Relaxed structures: CoPt2Ni3Si6

In CoPt2Ni3Si6, every Pt atom was replaced by Ru, Ir or Au. Each began in the structure of CoPt2Ni3Si6, and the atoms and the lattice relaxed within its symmetry.

CoPt2Ni3Si6 (P4mm), relaxed in vdW-DF2 (VASP) (doubtful: the result may have an error that comes from the set-up or the analysis):
{"group": "P4mm", "cell": {"a": 3.393, "c": 14.602}, "sites": [["Co", "1b", 0.5, 0.5, 0.0995], ["Ni", "1a", 0, 0, 0.566], ["Ni", "1a", 0, 0, 0.8832], ["Ni", "1b", 0.5, 0.5, 0.7823], ["Pt", "1a", 0, 0, 0.2205], ["Pt", "1b", 0.5, 0.5, 0.4484], ["Si", "1a", 0, 0, 0.046], ["Si", "1a", 0, 0, 0.3924], ["Si", "1a", 0, 0, 0.7255], ["Si", "1b", 0.5, 0.5, 0.2704], ["Si", "1b", 0.5, 0.5, 0.6219], ["Si", "1b", 0.5, 0.5, 0.9439]]}

CoRu2Ni3Si6 (P4mm), relaxed in PBEsol (VASP) (doubtful: the result may have an error that comes from the set-up or the analysis):
{"group": "P4mm", "cell": {"a": 3.085, "c": 14.936}, "sites": [["Co", "1b", 0.5, 0.5, 0.0934], ["Ni", "1a", 0, 0, 0.5716], ["Ni", "1a", 0, 0, 0.8808], ["Ni", "1b", 0.5, 0.5, 0.7832], ["Ru", "1a", 0, 0, 0.2173], ["Ru", "1b", 0.5, 0.5, 0.4531], ["Si", "1a", 0, 0, 0.0422], ["Si", "1a", 0, 0, 0.3837], ["Si", "1a", 0, 0, 0.7248], ["Si", "1b", 0.5, 0.5, 0.2847], ["Si", "1b", 0.5, 0.5, 0.6231], ["Si", "1b", 0.5, 0.5, 0.9423]]}

CoRu2Ni3Si6 (P4mm), relaxed in vdW-DF2 (VASP) (doubtful: the result may have an error that comes from the set-up or the analysis):
{"group": "P4mm", "cell": {"a": 3.214, "c": 15.279}, "sites": [["Co", "1b", 0.5, 0.5, 0.0908], ["Ni", "1a", 0, 0, 0.5742], ["Ni", "1a", 0, 0, 0.8822], ["Ni", "1b", 0.5, 0.5, 0.7814], ["Ru", "1a", 0, 0, 0.2192], ["Ru", "1b", 0.5, 0.5, 0.4514], ["Si", "1a", 0, 0, 0.0428], ["Si", "1a", 0, 0, 0.3846], ["Si", "1a", 0, 0, 0.7263], ["Si", "1b", 0.5, 0.5, 0.2841], ["Si", "1b", 0.5, 0.5, 0.6221], ["Si", "1b", 0.5, 0.5, 0.9409]]}

CoIr2Ni3Si6 (P4mm), unstable to distortion according to a learned potential, relaxed in PBEsol (VASP) (doubtful: the result may have an error that comes from the set-up or the analysis):
{"group": "P4mm", "cell": {"a": 3.159, "c": 14.603}, "sites": [["Co", "1b", 0.5, 0.5, 0.0956], ["Ir", "1a", 0, 0, 0.2189], ["Ir", "1b", 0.5, 0.5, 0.4518], ["Ni", "1a", 0, 0, 0.5683], ["Ni", "1a", 0, 0, 0.8809], ["Ni", "1b", 0.5, 0.5, 0.7829], ["Si", "1a", 0, 0, 0.0443], ["Si", "1a", 0, 0, 0.3869], ["Si", "1a", 0, 0, 0.7238], ["Si", "1b", 0.5, 0.5, 0.2815], ["Si", "1b", 0.5, 0.5, 0.622], ["Si", "1b", 0.5, 0.5, 0.9431]]}

CoIr2Ni3Si6 (P4mm), unstable to distortion according to a learned potential, relaxed in vdW-DF2 (VASP) (doubtful: the result may have an error that comes from the set-up or the analysis):
{"group": "P4mm", "cell": {"a": 3.303, "c": 14.922}, "sites": [["Co", "1b", 0.5, 0.5, 0.0933], ["Ir", "1a", 0, 0, 0.2212], ["Ir", "1b", 0.5, 0.5, 0.4493], ["Ni", "1a", 0, 0, 0.571], ["Ni", "1a", 0, 0, 0.8827], ["Ni", "1b", 0.5, 0.5, 0.7811], ["Si", "1a", 0, 0, 0.0456], ["Si", "1a", 0, 0, 0.3886], ["Si", "1a", 0, 0, 0.7257], ["Si", "1b", 0.5, 0.5, 0.2794], ["Si", "1b", 0.5, 0.5, 0.6204], ["Si", "1b", 0.5, 0.5, 0.9417]]}

CoAu2Ni3Si6 (P4mm), unstable to distortion according to a learned potential, relaxed in PBEsol (VASP) (doubtful: the result may have an error that comes from the set-up or the analysis):
{"group": "P4mm", "cell": {"a": 3.033, "c": 16.848}, "sites": [["Au", "1a", 0, 0, 0.1786], ["Au", "1b", 0.5, 0.5, 0.4893], ["Co", "1b", 0.5, 0.5, 0.068], ["Ni", "1a", 0, 0, 0.5969], ["Ni", "1a", 0, 0, 0.8768], ["Ni", "1b", 0.5, 0.5, 0.7884], ["Si", "1a", 0, 0, 0.0207], ["Si", "1a", 0, 0, 0.3859], ["Si", "1a", 0, 0, 0.7365], ["Si", "1b", 0.5, 0.5, 0.281], ["Si", "1b", 0.5, 0.5, 0.6461], ["Si", "1b", 0.5, 0.5, 0.9318]]}

CoAu2Ni3Si6 (P4mm), unstable to distortion according to a learned potential, relaxed in vdW-DF2 (VASP) (doubtful: the result may have an error that comes from the set-up or the analysis):
{"group": "P4mm", "cell": {"a": 3.188, "c": 17.615}, "sites": [["Au", "1a", 0, 0, 0.1743], ["Au", "1b", 0.5, 0.5, 0.4924], ["Co", "1b", 0.5, 0.5, 0.0597], ["Ni", "1a", 0, 0, 0.6061], ["Ni", "1a", 0, 0, 0.8772], ["Ni", "1b", 0.5, 0.5, 0.7884], ["Si", "1a", 0, 0, 0.0165], ["Si", "1a", 0, 0, 0.387], ["Si", "1a", 0, 0, 0.7406], ["Si", "1b", 0.5, 0.5, 0.2801], ["Si", "1b", 0.5, 0.5, 0.6496], ["Si", "1b", 0.5, 0.5, 0.9281]]}
